Relaxed structures: Y2Mn4SnSi3

In Y2Mn4SnSi3, every Mn atom was replaced by Fe, Ni or Pd. Each began in the structure of Y2Mn4SnSi3, and the atoms and the lattice relaxed within its symmetry.

Y2Mn4SnSi3 (Amm2), spin-polarized, relaxed in optB88-vdW (VASP):
{"group": "Amm2", "cell": {"a": 5.631, "b": 5.602, "c": 10.66}, "sites": [["Mn", "8f", 0.2728, 0.2347, 0.2567], ["Si", "2a", 0, 0, 0.3685], ["Si", "2b", 0.5, 0, 0.1137], ["Si", "2b", 0.5, 0, 0.8822], ["Sn", "2a", 0, 0, 0.6237], ["Y", "2a", 0, 0, 0.9884], ["Y", "2b", 0.5, 0, 0.4969]]}

Y2Mn4SnSi3 (Amm2), spin-polarized, relaxed in MS-B86bl (VASP):
{"group": "Amm2", "cell": {"a": 5.62, "b": 5.587, "c": 10.767}, "sites": [["Mn", "8f", 0.2702, 0.2391, 0.744], ["Si", "2a", 0, 0, 0.63], ["Si", "2b", 0.5, 0, 0.1141], ["Si", "2b", 0.5, 0, 0.8853], ["Sn", "2a", 0, 0, 0.3812], ["Y", "2a", 0, 0, 0.0089], ["Y", "2b", 0.5, 0, 0.5046]]}

Y2Mn4SnSi3 (Amm2), spin-polarized, relaxed in HSE06 (our DFT code) (doubtful):
{"group": "Amm2", "cell": {"a": 5.877, "b": 5.834, "c": 11.18}, "sites": [["Mn", "8f", 0.2634, 0.2434, 0.2545], ["Si", "2a", 0, 0, 0.3799], ["Si", "2b", 0.5, 0, 0.1073], ["Si", "2b", 0.5, 0, 0.8953], ["Sn", "2a", 0, 0, 0.6085], ["Y", "2a", 0, 0, 0.9939], ["Y", "2b", 0.5, 0, 0.4971]]}

Y2Fe4SnSi3 (Amm2), spin-polarized, relaxed in PBEsol (our DFT code) (doubtful: it relaxed to a cell whose proportions differ from the given one's by over 8%):
{"group": "Amm2", "cell": {"a": 5.645, "b": 5.628, "c": 9.784}, "sites": [["Fe", "8f", 0.2679, 0.2424, 0.7425], ["Si", "2a", 0, 0, 0.6487], ["Si", "2b", 0.5, 0, 0.1263], ["Si", "2b", 0.5, 0, 0.8677], ["Sn", "2a", 0, 0, 0.375], ["Y", "2a", 0, 0, 0.0084], ["Y", "2b", 0.5, 0, 0.5037]]}

Y2Fe4SnSi3 (Amm2), spin-polarized, relaxed in HSE06 (our DFT code):
{"group": "Amm2", "cell": {"a": 5.626, "b": 5.584, "c": 10.984}, "sites": [["Fe", "8f", 0.273, 0.232, 0.2556], ["Si", "2a", 0, 0, 0.3806], ["Si", "2b", 0.5, 0, 0.1062], ["Si", "2b", 0.5, 0, 0.8903], ["Sn", "2a", 0, 0, 0.6165], ["Y", "2a", 0, 0, 0.9908], ["Y", "2b", 0.5, 0, 0.493]]}

Y2Ni4SnSi3 (Amm2), relaxed in PBEsol (our DFT code):
{"group": "Amm2", "cell": {"a": 5.787, "b": 5.653, "c": 9.58}, "sites": [["Ni", "8f", 0.2742, 0.2343, 0.7434], ["Si", "2a", 0, 0, 0.6458], ["Si", "2b", 0.5, 0, 0.1276], ["Si", "2b", 0.5, 0, 0.8781], ["Sn", "2a", 0, 0, 0.3686], ["Y", "2a", 0, 0, 0.0065], ["Y", "2b", 0.5, 0, 0.4996]]}

Y2Ni4SnSi3 (Amm2), relaxed in HSE06 (our DFT code):
{"group": "Amm2", "cell": {"a": 5.855, "b": 5.707, "c": 9.512}, "sites": [["Ni", "8f", 0.2745, 0.2334, 0.2565], ["Si", "2a", 0, 0, 0.351], ["Si", "2b", 0.5, 0, 0.1239], ["Si", "2b", 0.5, 0, 0.8703], ["Sn", "2a", 0, 0, 0.6336], ["Y", "2a", 0, 0, 0.9947], ["Y", "2b", 0.5, 0, 0.5006]]}

Y2Pd4SnSi3 (Amm2), relaxed in PBEsol (our DFT code):
{"group": "Amm2", "cell": {"a": 6.068, "b": 5.896, "c": 9.97}, "sites": [["Pd", "8f", 0.2669, 0.2435, 0.7435], ["Si", "2a", 0, 0, 0.641], ["Si", "2b", 0.5, 0, 0.1142], ["Si", "2b", 0.5, 0, 0.8803], ["Sn", "2a", 0, 0, 0.3856], ["Y", "2a", 0, 0, 0.0039], ["Y", "2b", 0.5, 0, 0.5008]]}

Y2Pd4SnSi3 (Amm2), relaxed in optB88-vdW (VASP):
{"group": "Amm2", "cell": {"a": 6.173, "b": 5.992, "c": 10.008}, "sites": [["Pd", "8f", 0.2674, 0.2431, 0.7434], ["Si", "2a", 0, 0, 0.6422], ["Si", "2b", 0.5, 0, 0.114], ["Si", "2b", 0.5, 0, 0.8809], ["Sn", "2a", 0, 0, 0.3845], ["Y", "2a", 0, 0, 0.0039], ["Y", "2b", 0.5, 0, 0.5007]]}

Y2Pd4SnSi3 (Amm2), relaxed in MS-B86bl (VASP):
{"group": "Amm2", "cell": {"a": 6.148, "b": 5.957, "c": 9.934}, "sites": [["Pd", "8f", 0.268, 0.2426, 0.2563], ["Si", "2a", 0, 0, 0.3567], ["Si", "2b", 0.5, 0, 0.1203], ["Si", "2b", 0.5, 0, 0.8845], ["Sn", "2a", 0, 0, 0.6167], ["Y", "2a", 0, 0, 0.9964], ["Y", "2b", 0.5, 0, 0.5]]}

Y2Pd4SnSi3 (Amm2), relaxed in HSE06 (our DFT code):
{"group": "Amm2", "cell": {"a": 6.124, "b": 5.976, "c": 9.926}, "sites": [["Pd", "8f", 0.2667, 0.2425, 0.2563], ["Si", "2a", 0, 0, 0.3574], ["Si", "2b", 0.5, 0, 0.1206], ["Si", "2b", 0.5, 0, 0.8849], ["Sn", "2a", 0, 0, 0.6157], ["Y", "2a", 0, 0, 0.9973], ["Y", "2b", 0.5, 0, 0.4987]]}

Y2Pd4SnSi3 (Amm2), held on the lattice of Y2Mn4SnSi3, relaxed in r2SCAN (our DFT code):
{"group": "Amm2", "cell": {"a": 5.625, "b": 5.59, "c": 10.848}, "sites": [["Pd", "8f", 0.2598, 0.2466, 0.2569], ["Si", "2a", 0, 0, 0.3742], ["Si", "2b", 0.5, 0, 0.1112], ["Si", "2b", 0.5, 0, 0.8951], ["Sn", "2a", 0, 0, 0.6063], ["Y", "2a", 0, 0, 0.9925], ["Y", "2b", 0.5, 0, 0.493]]}

Y2Pd4SnSi3 (Amm2), held on the lattice of Y2Mn4SnSi3, relaxed in PBEsol (our DFT code):
{"group": "Amm2", "cell": {"a": 5.561, "b": 5.533, "c": 10.568}, "sites": [["Pd", "8f", 0.2597, 0.2472, 0.2565], ["Si", "2a", 0, 0, 0.3735], ["Si", "2b", 0.5, 0, 0.1121], ["Si", "2b", 0.5, 0, 0.8949], ["Sn", "2a", 0, 0, 0.6052], ["Y", "2a", 0, 0, 0.9941], ["Y", "2b", 0.5, 0, 0.4942]]}

Y2Pd4SnSi3 (Amm2), held on the lattice of Y2Mn4SnSi3, relaxed in HSE06 (our DFT code):
{"group": "Amm2", "cell": {"a": 5.877, "b": 5.834, "c": 11.18}, "sites": [["Pd", "8f", 0.2609, 0.2451, 0.2581], ["Si", "2a", 0, 0, 0.369], ["Si", "2b", 0.5, 0, 0.1146], ["Si", "2b", 0.5, 0, 0.8929], ["Sn", "2a", 0, 0, 0.61], ["Y", "2a", 0, 0, 0.9908], ["Y", "2b", 0.5, 0, 0.4904]]}
